Relaxed structures: KYbSe2

In KYbSe2, every K atom was replaced by Na, Rb or Tl. Each began in the structure of KYbSe2, and the atoms and the lattice relaxed within its symmetry.

KYbSe2 (P63/mmc), relaxed in PBEsol (VASP):
{"group": "P6_3/mmc", "cell": {"a": 4.074, "c": 15.153}, "sites": [["K", "2c", "1/3", "2/3", 0.25], ["Se", "4f", "1/3", "2/3", 0.6016], ["Yb", "2a", 0, 0, 0]]}

KYbSe2 (P63/mmc), relaxed in ωB97X (VASP):
{"group": "P6_3/mmc", "cell": {"a": 4.142, "c": 15.358}, "sites": [["K", "2c", "1/3", "2/3", 0.25], ["Se", "4f", "1/3", "2/3", 0.6008], ["Yb", "2a", 0, 0, 0]]}

NaYbSe2 (P63/mmc), relaxed in PBEsol (VASP):
{"group": "P6_3/mmc", "cell": {"a": 4.006, "c": 14.077}, "sites": [["Na", "2c", "1/3", "2/3", 0.25], ["Se", "4f", "1/3", "2/3", 0.6116], ["Yb", "2a", 0, 0, 0]]}

NaYbSe2 (P63/mmc), relaxed in ωB97X (VASP):
{"group": "P6_3/mmc", "cell": {"a": 4.073, "c": 14.344}, "sites": [["Na", "2c", "1/3", "2/3", 0.25], ["Se", "4f", "1/3", "2/3", 0.6097], ["Yb", "2a", 0, 0, 0]]}

RbYbSe2 (P63/mmc), relaxed in PBEsol (VASP):
{"group": "P6_3/mmc", "cell": {"a": 4.101, "c": 15.711}, "sites": [["Rb", "2c", "1/3", "2/3", 0.25], ["Se", "4f", "1/3", "2/3", 0.5972], ["Yb", "2a", 0, 0, 0]]}

RbYbSe2 (P63/mmc), relaxed in ωB97X (VASP):
{"group": "P6_3/mmc", "cell": {"a": 4.17, "c": 15.953}, "sites": [["Rb", "2c", "1/3", "2/3", 0.25], ["Se", "4f", "1/3", "2/3", 0.5963], ["Yb", "2a", 0, 0, 0]]}

TlYbSe2 (P63/mmc), relaxed in PBEsol (VASP):
{"group": "P6_3/mmc", "cell": {"a": 4.026, "c": 15.333}, "sites": [["Se", "4f", "1/3", "2/3", 0.6021], ["Tl", "2c", "1/3", "2/3", 0.25], ["Yb", "2a", 0, 0, 0]]}

TlYbSe2 (P63/mmc), relaxed in ωB97X (VASP):
{"group": "P6_3/mmc", "cell": {"a": 4.133, "c": 15.848}, "sites": [["Se", "4f", "1/3", "2/3", 0.5978], ["Tl", "2c", "1/3", "2/3", 0.25], ["Yb", "2a", 0, 0, 0]]}

RbYbSe2 (P63/mmc), held on the lattice of KYbSe2, relaxed in PBEsol (VASP):
{"group": "P6_3/mmc", "cell": {"a": 4.074, "c": 15.153}, "sites": [["Rb", "2c", "1/3", "2/3", 0.25], ["Se", "4f", "1/3", "2/3", 0.5993], ["Yb", "2a", 0, 0, 0]]}

RbYbSe2 (P63/mmc), held on the lattice of KYbSe2, relaxed in r2SCAN (VASP):
{"group": "P6_3/mmc", "cell": {"a": 4.116, "c": 15.282}, "sites": [["Rb", "2c", "1/3", "2/3", 0.25], ["Se", "4f", "1/3", "2/3", 0.5985], ["Yb", "2a", 0, 0, 0]]}

RbYbSe2 (P63/mmc), held on the lattice of KYbSe2, relaxed in HSE06 (VASP):
{"group": "P6_3/mmc", "cell": {"a": 4.114, "c": 15.331}, "sites": [["Rb", "2c", "1/3", "2/3", 0.25], ["Se", "4f", "1/3", "2/3", 0.5982], ["Yb", "2a", 0, 0, 0]]}

RbYbSe2 (P63/mmc), held on the lattice of KYbSe2, relaxed in ωB97X (VASP):
{"group": "P6_3/mmc", "cell": {"a": 4.141, "c": 15.359}, "sites": [["Rb", "2c", "1/3", "2/3", 0.25], ["Se", "4f", "1/3", "2/3", 0.5984], ["Yb", "2a", 0, 0, 0]]}
